Rh2Cd3 (P-3m1)

Rh2Cd3 was derived from Rh2In3 (P-3m1) by replacing In by Cd.

How was it computed?
r2SCAN: meta-GGA DFT (our DFT code), gave the structure
HSE06: hybrid DFT (our DFT code), relaxed for itself
PBEsol: plane-wave DFT (our DFT code), relaxed for itself
MACE-MPA-0: machine-learned potential, relaxed for itself

Computing times, on virtual CPUs of a shared AMD EPYC server
Method | k-points | One run
r2SCAN (our DFT code) | 10×10×7 | 40 s on 1 CPU
r2SCAN (VASP) | 10×10×7 | not given
PBEsol (our DFT code) | 10×10×7 | 32 s on 1 CPU
LAK (VASP) | 10×10×7 | not given
HSE12s (our DFT code) | 8×8×6 | 1.9 min on 6 CPUs
HSE06 (our DFT code) | 8×8×6 | 1.7 min on 6 CPUs
MACE-MPA-0 | n/a | under 1 s on 1 CPU
One run is the wall time to compute the 5-atom cell from scratch, at fixed geometry with those k-points, plus any analysis of its bands, orbitals and charges, which differs between methods.

HSE06 tends to make a metal's bands too wide and its moments too large, so a GGA is often nearer to measurement. The density of states is a broadened average over interpolated bands, and can be 20% or more from the value at the Fermi level itself.

Where are the atoms?
data_Rh2Cd3
_symmetry_space_group_name_H-M 'P-3m1'
_symmetry_Int_Tables_number 164
_cell_length_a 4.48
_cell_length_b 4.48
_cell_length_c 5.444
_cell_angle_alpha 90
_cell_angle_beta 90
_cell_angle_gamma 120
loop_
_atom_site_label
_atom_site_fract_x
_atom_site_fract_y
_atom_site_fract_z
Rh1 0.3333 0.6667 0.1416
Cd1 0 0 0
Cd2 0.6667 0.3333 0.3576

What does the calculation predict?
Property | r2SCAN | HSE06 | PBEsol | MACE-MPA-0
Formation energy (eV/atom) | −0.081 | −0.142 | −0.009 | −0.035
Volume per atom (Å³) | 18.92 | 19.04 | 18.53 | 19.94
Bulk modulus (GPa) | n/a | n/a | 118 | 87
Density of states at E_F (states/eV per atom) | 0.34 | 0.25 | 0.39 | n/a
Shear modulus (GPa) | n/a | n/a | 39 | 25
Debye temperature from elasticity (K) | n/a | n/a | 253 | 204
Highest phonon at Γ (cm⁻¹) | n/a | n/a | 217 | 187

It has no band gap in r2SCAN, and the states at the Fermi level are mainly Rh d. It has none in HSE12s or HSE06 either.

What is known of its stability?
At 0 K, PBEsol finds no imaginary vibration at the zone centre.